Computed properties of PtPbSTe (R3m)

PtPbSTe was derived from SnGeSTe (R3m; itself made from GeTe by substitution) by replacing Ge by Pb, then replacing Sn by Pt.

How was it computed?
We optimised the atoms and lattice with plane-wave PBEsol in VASP, keeping the symmetry. For comparison we relaxed it with the machine-learned potential MACE-MPA-0 and r2SCAN (VASP).

Computing times, on virtual CPUs of a shared server
Method | k-points | Work | Runs | Total CPU time
PBEsol (VASP) | 10×10×10 | 4 cells of 4 atoms, relaxed | 50 | 3 h
r2SCAN (VASP) | 10×10×10 | 4 cells of 4 atoms, relaxed | 23 | 3 h
HSE06 (VASP) | 5×5×5 | 2 cells of 4 atoms, fixed geometry | 3 | 89 min
MACE-MPA-0 | n/a | 4 cells of 4 atoms, relaxed, some with phonons and elastic constants | 145 | 2.2 min
This crystal was computed as one of a series. A total includes any relaxation, mostly from another method's geometry, and further runs for band edges, spin states, other properties or references, whose cells and meshes can differ.

The cell's proportions changed by 31% as it relaxed. The formation energy's elemental references include the S8 molecule. The Fermi velocity is from interpolated bands, which at times puts it 10 to 20% too low. The density of states is a broadened average over interpolated bands, and can be 20% or more from the value at the Fermi level itself.

What does the calculation predict?
Property | PBEsol | MACE-MPA-0 | r2SCAN
Formation energy (eV/atom) | −0.245 | −0.220 | n/a
Volume per atom (Å³) | 23.58 | 24.32 | 24.48
Bulk modulus (GPa) | n/a | 56 | n/a
Density of states at E_F (states/eV per atom) | 0.40 | n/a | 0.39
Mean Fermi velocity (10⁵ m/s) | 7.0 | n/a | 6.9

It has no band gap in PBEsol.

What is known of its stability?
At 0 K, MACE-MPA-0 finds a vibration that is very soft or unstable.

Where are the atoms?
The crystal is trigonal (R3m). Its primitive cell in extended XYZ format, in Å:
4
Lattice="3.7072 0 0 -1.8536 -3.2106 0 -1.8536 -1.0702 -7.9257" pbc="T T T"
S -1.854 -3.211 -5.375
Pb 1.854 -1.07 -7.693
Pt 0 -2.14 -4.137
Te 1.854 -1.07 -2.609